Relaxed structures: PtGa

The outermost plane of Ga on both faces of a (110) film of PtGa was replaced by Mg, Al or Ge. The film has 24 atoms in its cell. They relaxed, at the in-plane lattice that an earlier step gave it.

A (110) film of PtGa, about 10 Å thick, relaxed in PBEsol:
24
Lattice="4.9025 0 0 0 6.9332 0 0 0 22.959" pbc="T T F"
Ga 1.846 4.941 6.607
Ga 3.059 2.21 7.087
Pt 4.311 4.413 7.265
Pt 0.64 1.863 7.873
Pt 2.896 6.859 8.081
Ga 0.409 6.373 8.634
Pt 1.971 4.186 9.058
Ga 4.438 3.439 9.583
Ga 2.016 1.68 9.953
Pt 4.41 1.029 10.621
Ga 2.937 5.866 10.621
Pt 0.483 5.23 11.225
Pt 2.934 3.436 11.734
Pt 1.958 0.704 12.338
Ga 0.486 2.801 12.338
Ga 4.467 0.054 13.006
Ga 1.987 5.227 13.376
Pt 4.423 4.48 13.901
Ga 2.86 2.293 14.325
Pt 0.444 1.807 14.878
Pt 3.092 6.804 15.086
Pt 1.86 4.253 15.694
Ga 0.608 6.456 15.872
Ga 4.297 3.725 16.352

A (110) film of PtGa, about 10 Å thick, with Mg for the outermost Ga, relaxed in PBEsol:
24
Lattice="4.9025 0 0 0 6.9332 0 0 0 22.7436" pbc="T T F"
Mg 1.798 4.854 6.391
Ga 3.126 2.169 6.959
Pt 4.247 4.386 7.251
Pt 0.697 1.869 7.712
Pt 2.92 6.836 7.959
Ga 0.439 6.366 8.479
Pt 1.902 4.19 8.963
Ga 4.425 3.39 9.514
Ga 2.032 1.67 9.828
Pt 4.445 1.003 10.502
Ga 2.925 5.866 10.49
Pt 0.461 5.226 11.144
Pt 2.912 3.441 11.6
Pt 1.993 0.73 12.242
Ga 0.473 2.801 12.253
Ga 4.484 0.063 12.916
Ga 1.974 5.276 13.229
Pt 4.353 4.476 13.781
Ga 2.89 2.3 14.265
Pt 0.469 1.831 14.785
Pt 3.148 6.797 15.031
Pt 1.796 4.28 15.493
Ga 0.674 6.497 15.785
Mg 4.249 3.812 16.353

A (110) film of PtGa, about 10 Å thick, with Al for the outermost Ga, relaxed in PBEsol:
24
Lattice="4.9025 0 0 0 6.9332 0 0 0 22.7436" pbc="T T F"
Al 1.847 4.868 6.606
Ga 3.091 2.184 6.956
Pt 4.309 4.402 7.159
Pt 0.67 1.876 7.749
Pt 2.881 6.822 7.92
Ga 0.397 6.381 8.496
Pt 1.963 4.178 8.982
Ga 4.429 3.428 9.482
Ga 2.018 1.664 9.84
Pt 4.407 1.018 10.496
Ga 2.93 5.867 10.523
Pt 0.472 5.238 11.111
Pt 2.923 3.429 11.632
Pt 1.956 0.715 12.248
Ga 0.479 2.8 12.221
Ga 4.469 0.069 12.904
Ga 1.978 5.238 13.261
Pt 4.415 4.488 13.762
Ga 2.849 2.285 14.247
Pt 0.43 1.844 14.824
Pt 3.121 6.79 14.994
Pt 1.857 4.264 15.585
Ga 0.64 6.483 15.788
Al 4.298 3.798 16.137

A (110) film of PtGa, about 10 Å thick, with Ge for the outermost Ga, relaxed in PBEsol:
24
Lattice="4.9025 0 0 0 6.9332 0 0 0 22.7436" pbc="T T F"
Ge 1.91 4.989 6.455
Ga 3.067 2.208 6.982
Pt 4.346 4.406 7.172
Pt 0.642 1.841 7.781
Pt 2.892 6.839 7.938
Ga 0.406 6.366 8.561
Pt 1.944 4.191 8.89
Ga 4.431 3.436 9.478
Ga 2.009 1.694 9.857
Pt 4.389 1.008 10.503
Ga 2.91 5.854 10.5
Pt 0.468 5.218 11.15
Pt 2.92 3.449 11.594
Pt 1.938 0.725 12.24
Ga 0.459 2.813 12.243
Ga 4.46 0.04 12.886
Ga 1.98 5.231 13.265
Pt 4.396 4.475 13.853
Ga 2.857 2.301 14.183
Pt 0.441 1.827 14.806
Pt 3.094 6.826 14.963
Pt 1.895 4.26 15.572
Ga 0.616 6.458 15.762
Ge 4.362 3.677 16.289
